Relaxed structures: Fe2CoPdNi4

One point defect at a time was put into Fe2CoPdNi4: Ni-on-Fe antisite; Ni vacancy (site 1 of 3). The perfect cell has 32 atoms. Its lattice was held, and the atoms relaxed.

A neutral Ni-on-Fe antisite in Fe2CoPdNi4 (Pmmm), 32-atom cell, spin-polarized, relaxed in PBEsol:
{"group": "Fmm2", "cell": {"a": 7.21, "b": 14.103, "c": 14.103}, "sites": [["Co", "8c", 0, 0.1248, 0.7502], ["Co", "8c", 0, 0.1251, 0.2502], ["Fe", "4a", 0, 0, 0.1198], ["Fe", "4a", 0, 0, 0.6219], ["Fe", "4a", 0, 0, 0.8794], ["Fe", "8c", 0, 0.249, 0.8791], ["Fe", "8c", 0, 0.2496, 0.6205], ["Ni", "4a", 0, 0, 0.3788], ["Ni", "8b", 0.25, 0.25, 0.4999], ["Ni", "8c", 0, 0.1251, 0.5002], ["Ni", "8c", 0, 0.1251, 0.0001], ["Ni", "8d", 0.2494, 0, 0.4999], ["Ni", "16e", 0.2497, 0.125, 0.3793], ["Ni", "16e", 0.2498, 0.125, 0.1206], ["Pd", "8b", 0.25, 0.25, 0.2497], ["Pd", "8d", 0.2492, 0, 0.2502]]}

A neutral Ni vacancy (site 1 of 3) in Fe2CoPdNi4 (Pmmm), 32-atom cell, spin-polarized, relaxed in PBEsol:
{"group": "Fmm2", "cell": {"a": 7.21, "b": 14.103, "c": 14.103}, "sites": [["Co", "8b", 0.25, 0.25, 0.3756], ["Co", "8d", 0.2488, 0, 0.8738], ["Fe", "16e", 0.248, 0.1233, 0.5044], ["Fe", "16e", 0.2499, 0.1253, 0.2457], ["Ni", "4a", 0, 0, 0.0045], ["Ni", "4a", 0, 0, 0.246], ["Ni", "4a", 0, 0, 0.7448], ["Ni", "8b", 0.25, 0.25, 0.1246], ["Ni", "8c", 0, 0.1241, 0.6242], ["Ni", "8c", 0, 0.1251, 0.1249], ["Ni", "8c", 0, 0.2494, 0.5043], ["Ni", "8c", 0, 0.2496, 0.246], ["Ni", "8d", 0.2492, 0, 0.6244], ["Pd", "8c", 0, 0.1224, 0.3771], ["Pd", "8c", 0, 0.1251, 0.8753]]}
